Relaxed structures: Pt4Ni4Ga

The outermost plane of Ni on both faces of a (100) film of Pt4Ni4Ga was replaced by Fe, Co or Au. The film has 18 atoms in its cell. They relaxed, at the in-plane lattice that an earlier step gave it.

A (100) film of Pt4Ni4Ga, about 8 Å thick (on the ordered crystal's own axes), spin-polarized, relaxed in PBEsol:
18
Lattice="7.8335 0 0 0 3.7597 0 0 0 19.7241" pbc="T T F"
Pt 0 0 6.601
Ni 2.682 0 6.797
Ni 5.151 0 6.797
Ga 3.917 1.88 7.808
Pt 1.382 1.88 7.876
Pt 6.452 1.88 7.876
Ni 2.606 0 9.192
Ni 5.228 0 9.192
Pt 0 0 9.373
Pt 3.917 1.88 10.351
Ni 1.311 1.88 10.532
Ni 6.522 1.88 10.532
Pt 2.535 0 11.848
Pt 5.299 0 11.848
Ga 0 0 11.916
Ni 1.235 1.88 12.927
Ni 6.599 1.88 12.927
Pt 3.917 1.88 13.123

A (100) film of Pt4Ni4Ga, about 8 Å thick (on the ordered crystal's own axes), with Fe for the outermost Ni, spin-polarized, relaxed in PBEsol:
18
Lattice="7.8335 0 0 0 3.7597 0 0 0 19.5221" pbc="T T F"
Pt 0 0 6.425
Fe 2.685 0 6.656
Fe 5.148 0 6.656
Pt 1.398 1.88 7.676
Pt 6.435 1.88 7.676
Ga 3.917 1.88 7.852
Ni 2.602 0 9.101
Ni 5.231 0 9.101
Pt 0 0 9.19
Pt 3.917 1.88 10.332
Ni 1.314 1.88 10.421
Ni 6.519 1.88 10.421
Ga 0 0 11.67
Pt 2.519 0 11.846
Pt 5.315 0 11.846
Fe 1.232 1.88 12.866
Fe 6.602 1.88 12.866
Pt 3.917 1.88 13.097

A (100) film of Pt4Ni4Ga, about 8 Å thick (on the ordered crystal's own axes), with Co for the outermost Ni, spin-polarized, relaxed in PBEsol:
18
Lattice="7.8335 0 0 0 3.7597 0 0 0 19.5221" pbc="T T F"
Pt 0 0 6.442
Co 2.736 0 6.721
Co 5.098 0 6.721
Pt 1.404 1.88 7.681
Pt 6.429 1.88 7.681
Ga 3.917 1.88 7.853
Ni 2.603 0 9.125
Ni 5.23 0 9.125
Pt 0 0 9.181
Pt 3.917 1.88 10.342
Ni 1.314 1.88 10.397
Ni 6.52 1.88 10.397
Ga 0 0 11.669
Pt 2.512 0 11.841
Pt 5.321 0 11.841
Co 1.181 1.88 12.801
Co 6.653 1.88 12.801
Pt 3.917 1.88 13.08

A (100) film of Pt4Ni4Ga, about 8 Å thick (on the ordered crystal's own axes), with Au for the outermost Ni, relaxed in PBEsol:
18
Lattice="7.8335 0 0 0 3.7597 0 0 0 19.5221" pbc="T T F"
Au 2.604 0 6.217
Au 5.229 0 6.217
Pt 0 0 6.512
Ga 3.917 1.88 7.635
Pt 1.365 1.88 7.864
Pt 6.468 1.88 7.864
Ni 2.617 0 9.03
Ni 5.216 0 9.03
Pt 0 0 9.35
Pt 3.917 1.88 10.172
Ni 1.299 1.88 10.492
Ni 6.534 1.88 10.492
Pt 2.551 0 11.658
Pt 5.282 0 11.658
Ga 0 0 11.887
Pt 3.917 1.88 13.01
Au 1.312 1.88 13.305
Au 6.521 1.88 13.305
